Orthorhombic ZrRh2 from first principles

The starting structure is a calculated one from the Open Quantum Materials Database.

Method
The geometry is from PBEsol (our DFT code, 420 eV cutoff) under symmetry constraints. Single-point runs followed with the hybrid HSE06 (our DFT code) and the hybrid HSEsol (our DFT code). Values from the machine-learned potential MACE-MPA-0 follow a separate relaxation.

Computing times, on virtual CPUs of a shared AMD EPYC server
Method | k-points | One run
PBEsol (our DFT code) | 6×8×4 | 75 s on 1 CPU
r2SCAN (VASP) | 6×8×4 | not given
r2SCAN-L (VASP) | 6×8×4 | not given
HSE06 (our DFT code) | 6×8×4 | 74 s on 8 CPUs
HSEsol (our DFT code) | 6×8×4 | 88 s on 8 CPUs
MACE-MPA-0 | n/a | under 1 s on 1 CPU
One run is the wall time to compute the 12-atom cell from scratch, at fixed geometry with those k-points, plus any analysis of its bands, orbitals and charges, which differs between methods.

HSE06 tends to make a metal's bands too wide and its moments too large, so a GGA is often nearer to measurement. HSEsol tends to make a metal's bands too wide and its moments too large, so a GGA is often nearer to measurement. HSEsol is HSE06's screened hybrid on PBEsol in place of PBE. The density of states is a broadened average over interpolated bands, and can be 20% or more from the value at the Fermi level itself.

Structure
{"space_group": "Pnma (No. 62)", "abc_angstrom": [5.532, 4.042, 8.424], "angles": [90, 90, 90], "sites": [["Zr", "4c", 0.1637, 0.25, 0.8933], ["Rh", "4c", 0.0876, 0.25, 0.2409], ["Rh", "4c", 0.147, 0.25, 0.5722]]}

Properties
Formation energy (eV/atom): PBEsol gives −0.734, MACE-MPA-0 gives −0.757
Volume per atom (Å³): PBEsol gives 15.70, MACE-MPA-0 gives 16.32
Bulk modulus (GPa): PBEsol gives 209, MACE-MPA-0 gives 197
Density of states within 0.4 eV of E_F (states/eV per atom): PBEsol gives 0.70, HSE06 gives 0.52, HSEsol gives 0.52
Shear modulus (GPa): PBEsol gives 60, MACE-MPA-0 gives 59
Debye temperature from elasticity (K): PBEsol gives 320, MACE-MPA-0 gives 319
Highest phonon at Γ (cm⁻¹): PBEsol gives 229, MACE-MPA-0 gives 208

It has no band gap in PBEsol, and the states at the Fermi level are mainly Rh d. It has none in HSE06 or HSEsol either.

Stability
At 0 K, PBEsol finds no imaginary vibration at the zone centre.